Relaxed structures: Cu2MnSnSe4

In Cu2MnSnSe4, one Sn atom in 4 was replaced by Sb or Pb. All runs used one cell of 32 atoms, in which the atoms and the lattice relaxed.

Cu2MnSnSe4 (I-42m), spin-polarized, relaxed in r2SCAN:
{"group": "I-42m", "cell": {"a": 5.765, "c": 11.405}, "sites": [["Cu", "4d", 0, 0.5, 0.25], ["Mn", "2a", 0, 0, 0], ["Se", "8i", 0.2468, 0.2468, 0.8638], ["Sn", "2b", 0, 0, 0.5]]}

Cu2MnSnSe4 (I-42m), spin-polarized, relaxed in PBEsol:
{"group": "I-42m", "cell": {"a": 5.693, "c": 11.279}, "sites": [["Cu", "4d", 0, 0.5, 0.25], ["Mn", "2a", 0, 0, 0], ["Se", "8i", 0.2385, 0.2385, 0.8631], ["Sn", "2b", 0, 0, 0.5]]}

Sb substituting for Sn in Cu2MnSnSe4 (I-42m), 1 in 4, spin-polarized, relaxed in r2SCAN:
{"group": "I-4m2", "cell": {"a": 8.164, "c": 22.853}, "sites": [["Cu", "16j", 0.2479, 0.249, 0.1253], ["Mn", "4e", 0, 0, 0.252], ["Mn", "4f", 0, 0.5, 0.0011], ["Sb", "2b", 0, 0, 0.5], ["Se", "8i", 0, 0.244, 0.1833], ["Se", "8i", 0, 0.2484, 0.6812], ["Se", "8i", 0, 0.2535, 0.9323], ["Se", "8i", 0, 0.2629, 0.4294], ["Sn", "2a", 0, 0, 0], ["Sn", "2c", 0, 0.5, 0.25], ["Sn", "2d", 0, 0.5, 0.75]]}

Sb substituting for Sn in Cu2MnSnSe4 (I-42m), 1 in 4, spin-polarized, relaxed in PBEsol:
{"group": "I-4m2", "cell": {"a": 8.059, "c": 22.579}, "sites": [["Cu", "16j", 0.2489, 0.2493, 0.1253], ["Mn", "4e", 0, 0, 0.2511], ["Mn", "4f", 0, 0.5, 0.0004], ["Sb", "2b", 0, 0, 0.5], ["Se", "8i", 0, 0.2363, 0.1824], ["Se", "8i", 0, 0.2388, 0.6811], ["Se", "8i", 0, 0.2617, 0.9318], ["Se", "8i", 0, 0.27, 0.4299], ["Sn", "2a", 0, 0, 0], ["Sn", "2c", 0, 0.5, 0.25], ["Sn", "2d", 0, 0.5, 0.75]]}

Pb substituting for Sn in Cu2MnSnSe4 (I-42m), 1 in 4, spin-polarized, relaxed in r2SCAN:
{"group": "I-4m2", "cell": {"a": 8.164, "c": 22.917}, "sites": [["Cu", "16j", 0.2458, 0.2492, 0.1256], ["Mn", "4e", 0, 0, 0.2541], ["Mn", "4f", 0, 0.5, 0.0012], ["Pb", "2b", 0, 0, 0.5], ["Se", "8i", 0, 0.2414, 0.1847], ["Se", "8i", 0, 0.2499, 0.6804], ["Se", "8i", 0, 0.2533, 0.9323], ["Se", "8i", 0, 0.2687, 0.4278], ["Sn", "2a", 0, 0, 0], ["Sn", "2c", 0, 0.5, 0.25], ["Sn", "2d", 0, 0.5, 0.75]]}

Pb substituting for Sn in Cu2MnSnSe4 (I-42m), 1 in 4, spin-polarized, relaxed in PBEsol:
{"group": "I-4m2", "cell": {"a": 8.065, "c": 22.611}, "sites": [["Cu", "16j", 0.2463, 0.2483, 0.1256], ["Mn", "4e", 0, 0, 0.2536], ["Mn", "4f", 0, 0.5, 0.0016], ["Pb", "2b", 0, 0, 0.5], ["Se", "8i", 0, 0.2325, 0.1842], ["Se", "8i", 0, 0.2415, 0.68], ["Se", "8i", 0, 0.2616, 0.9322], ["Se", "8i", 0, 0.2767, 0.4277], ["Sn", "2a", 0, 0, 0], ["Sn", "2c", 0, 0.5, 0.25], ["Sn", "2d", 0, 0.5, 0.75]]}
